Relaxed structures: BaZrAg2Sb4

In BaZrAg2Sb4, every Zr atom was replaced by Sc, Ti, Nb or Hf. Each began in the structure of BaZrAg2Sb4, and the atoms and the lattice relaxed within its symmetry.

BaNbAg2Sb4 (P4mm), held on the lattice of BaZrAg2Sb4, relaxed in LDA (VASP):
{"group": "P4mm", "cell": {"a": 4.26, "c": 10.902}, "sites": [["Ag", "2c", 0, 0.5, 0.0249], ["Ba", "1a", 0, 0, 0.7249], ["Nb", "1b", 0.5, 0.5, 0.264], ["Sb", "1a", 0, 0, 0.1949], ["Sb", "1b", 0.5, 0.5, 0.8639], ["Sb", "2c", 0, 0.5, 0.4513]]}
